Computed properties of MnNbGe2 (P21)

This crystal was derived from MnNbSi2 (P21; itself made from CrSi by substitution) by replacing Si by Ge.

Structure relaxed by PBEsol in a DFT program. Also run on that structure: r2SCAN. Relaxed separately: the machine-learned potential PET-OMat-S.

Computing times, on virtual CPUs of a shared Intel Xeon (Granite Rapids) server
Method | k-points | One run
PBEsol | 7×7×7 | 2.9 min on 4 CPUs
r2SCAN | 7×7×7 | 2.8 min on 4 CPUs
PET-OMat-S | n/a | under 1 s on 1 CPU
One run is the wall time to compute the 8-atom cell from scratch, at fixed geometry with those k-points, plus any analysis of its bands, orbitals and charges, which differs between methods.

The formation energy's elemental references include antiferromagnetic fcc Mn. Bulk MnNbGe2 was computed with parallel spins. At its relaxed geometry under PBEsol, the lower of two antiparallel starts ends about 25 meV per magnetic atom higher, and no other order was tried.

Property | PBEsol | PET-OMat-S | r2SCAN
Formation energy (eV/atom) | −0.236 | −0.194 | n/a
Spin moment per atom (μB) | 0.50 | n/a | 0.66
Volume per atom (Å³) | 15.01 | 15.90 | n/a
Bulk modulus (GPa) | n/a | 126 | n/a

It has no band gap in PBEsol, and the states at the Fermi level are mainly Mn d and Nb d.

At 0 K, PET-OMat-S finds no imaginary vibration in a supercell of 64 atoms.

The crystal is monoclinic (P21). Its primitive cell in JSON:
{"lattice_angstrom": [[0.0, -0.1012, -4.9412], [-4.9319, 0.0, 0.0], [0.0, 4.9245, -0.0619]], "species": ["Ge", "Ge", "Ge", "Ge", "Mn", "Mn", "Nb", "Nb"], "fractional": [[0.0887, 0.848, 0.6721], [0.3899, 0.6519, 0.1482], [0.9113, 0.348, 0.3279], [0.6101, 0.1519, 0.8518], [0.117, 0.3644, 0.8564], [0.883, 0.8644, 0.1436], [0.3932, 0.1357, 0.3635], [0.6068, 0.6357, 0.6365]]}